Crystal record: Ti3Co2Ni3 (P-62m)

This crystal was derived from Ti3Co2Cu3 (P-62m) by replacing Cu by Ni.

How was it computed?
The geometry is from r2SCAN (500 eV cutoff) under symmetry constraints. Values from PBEsol and the machine-learned potential PET-OMat-S follow a separate relaxation.

Computing times, on virtual CPUs of a shared Intel Xeon server
Method | k-points | One run
r2SCAN | 7×7×14 | 1.8 min on 1 CPU
PBEsol | 7×7×14 | 94 s on 1 CPU
r2SCAN+rVV10 | 7×7×14 | 89 s on 1 CPU
PET-OMat-S | n/a | under 1 s on 1 CPU
One run is the wall time to compute the 8-atom cell from scratch, at fixed geometry with those k-points, plus any analysis of its bands, orbitals and charges, which differs between methods.

The properties listed below are for a state with no moment on Co or Ni. The density of states is a broadened average over interpolated bands, and can be 20% or more from the value at the Fermi level itself.

Where are the atoms?
The crystal is hexagonal (P-62m). Its primitive cell in extended XYZ format, in Å:
8
Lattice="6.3392 0 0 -3.1696 5.4899 0 0 0 2.8817" pbc="T T T"
Ti -1.89 3.274 0
Ti 3.78 0 0
Ti 1.279 2.216 0
Co 3.17 1.83 1.441
Co 0 3.66 1.441
Ni -0.709 1.228 1.441
Ni 1.418 0 1.441
Ni 2.46 4.262 1.441

What does the calculation predict?
Property | r2SCAN | PBEsol | PET-OMat-S
Formation energy (eV/atom) | −0.258 | −0.346 | −0.324
Volume per atom (Å³) | 12.54 | 12.36 | 12.82
Bulk modulus (GPa) | n/a | 189 | 164
Density of states at E_F (states/eV per atom) | 0.85 | 0.87 | n/a
Shear modulus (GPa) | n/a | 66 | 51
Debye temperature from elasticity (K) | n/a | 433 | 385
Highest phonon at Γ (cm⁻¹) | 297 | 290 | 266

It has no band gap in r2SCAN, and the states at the Fermi level are mainly Ti d, Ni d and Co d.

What is known of its stability?
At 0 K, r2SCAN finds no imaginary vibration at the zone centre.